Magnetic moments of Pr2Cr3CoGe4 (P-4m2)

The starting structure is that of Pr2Mn3CoGe4 (P-4m2), with Mn replaced by Cr.

VASP relaxed the atoms and the lattice in PBE, with PBE PAW potentials (Cr_pv, Co, Ge_d, Pr_3), a 520 eV cutoff, Gaussian smearing of 0.1 eV and 7×7×3 k-points along the computed cell's own vectors. The spins are collinear and spin–orbit coupling is left out, so no moment has an orbital part. An atom's moment is the part within a sphere round it, so the atoms' moments needn't add up to the cell's. In a test, such moments on V to Ni lay typically 0.2 to 0.4 μB from measured ordered moments. In a test, a search of spin orders like the one below ended with antiparallel spins for three in four known antiferromagnets, and with parallel ones for seven in eight ferromagnets.

Computing times, on virtual CPUs of a shared Intel Xeon server
Method | k-points | Work | Runs | Total CPU time
PBE (VASP) | 7×7×3 | 1 cell of 10 atoms, relaxed | 10 | 4.6 h
A total includes any relaxation, mostly from another method's geometry, and further runs for band edges, spin states, other properties or references, whose cells and meshes can differ.

The 4f electrons of Pr are frozen in the core, as in Pr³⁺, so no computed moment includes theirs. By Hund's rules the free ion has 3.2 μB, from spin and orbit together, and a crystal's field can lower that. The PBE formation energy is against the pure elements, each relaxed by the same method, and has no fitted corrections. In a test on known compounds, such values lay typically 0.05 eV per atom from measured enthalpies, and over 0.18 in one case of ten. It doesn't show whether the crystal is stable against other compounds.

Property | Method and value
Net spin moment of the 10-atom cell, without the 4f electrons of Pr | PBE gives 2.45 μB
Formation energy | PBE gives −0.412 eV/atom
Volume | PBE gives 18.27 Å³ per atom

In PBE the state given has antiparallel spins that don't cancel, and no gap or one of under 0.1 eV. Its spins started with sizes of 3 μB on Cr. The crystal was first relaxed from a start with parallel spins, and two other patterns of signs were then tried at that geometry. The lower lay 175 meV per atom of Cr below the first state, so it was relaxed in its turn and is the one given. The first had parallel spins, with a net moment of 7.00 μB for this cell. An order that wasn't tried may lie lower. The relaxation kept the symmetry of the atoms and their starting spins. Any distortions of under 0.02 Å were then averaged out.

The crystal is tetragonal, P-4m2 (No. 115), with a = 4.094 Å, c = 10.905 Å. These and the sites are of the conventional cell, and the computed one has 10 atoms.

Element | Site | Position | Spin moment in PBE, without the 4f electrons of Pr (μB)
Cr | 1d | 0, 0, 1/2 | −2.72
Cr | 1a | 0, 0, 0 | 2.51
Cr | 1c | 1/2, 1/2, 1/2 | 2.71
Co | 1b | 1/2, 1/2, 0 | 0.06
Ge | 2g | 1/2, 0, 0.1199 | −0.05
Ge | 2g | 1/2, 0, 0.3645 | 0.00
Pr | 2g | 0, 1/2, 0.2435 | −0.03